Relaxed structures: Zn3SSe2

One point defect at a time was put into Zn3SSe2: Zn vacancy (next to 1 S and 3 Se); S-on-Se antisite (site 1 of 2). The perfect cell has 24 atoms. Its lattice was held, and the atoms relaxed.

A neutral Zn vacancy (next to 1 S and 3 Se) in Zn3SSe2 (P3m1), 24-atom cell, spin-polarized, relaxed in PBEsol (GPAW):
{"group": "P3m1", "cell": {"a": 7.831, "c": 9.603}, "sites": [["S", "1a", 0, 0, 0.7565], ["S", "3d", 0.0004, 0.5002, 0.7499], ["Se", "1b", "1/3", "2/3", 0.0794], ["Se", "1c", "2/3", "1/3", 0.4192], ["Se", "3d", 0.1659, 0.3318, 0.4227], ["Se", "3d", 0.3141, 0.1571, 0.0751], ["Zn", "1b", "1/3", "2/3", 0.3333], ["Zn", "1c", "2/3", "1/3", 0.6772], ["Zn", "3d", 0.162, 0.324, 0.6813], ["Zn", "3d", 0.3327, 0.1664, 0.3253], ["Zn", "3d", 0.5041, 0.0082, 0.9937]]}

A neutral S-on-Se antisite (site 1 of 2) in Zn3SSe2 (P3m1), 24-atom cell, relaxed in PBEsol (GPAW):
{"group": "P3m1", "cell": {"a": 7.831, "c": 9.603}, "sites": [["S", "1a", 0, 0, 0.0782], ["S", "1c", "2/3", "1/3", 0.747], ["S", "3d", 0.1658, 0.3316, 0.7513], ["Se", "1b", "1/3", "2/3", 0.4245], ["Se", "3d", 0.0006, 0.5003, 0.0797], ["Se", "3d", 0.3304, 0.1652, 0.4198], ["Zn", "1a", 0, 0, 0.3219], ["Zn", "1b", "1/3", "2/3", 0.68], ["Zn", "1c", "2/3", "1/3", 0.9898], ["Zn", "3d", 0.1619, 0.3238, 0.9938], ["Zn", "3d", 0.332, 0.166, 0.6749], ["Zn", "3d", 0.5, 0, 0.3334]]}
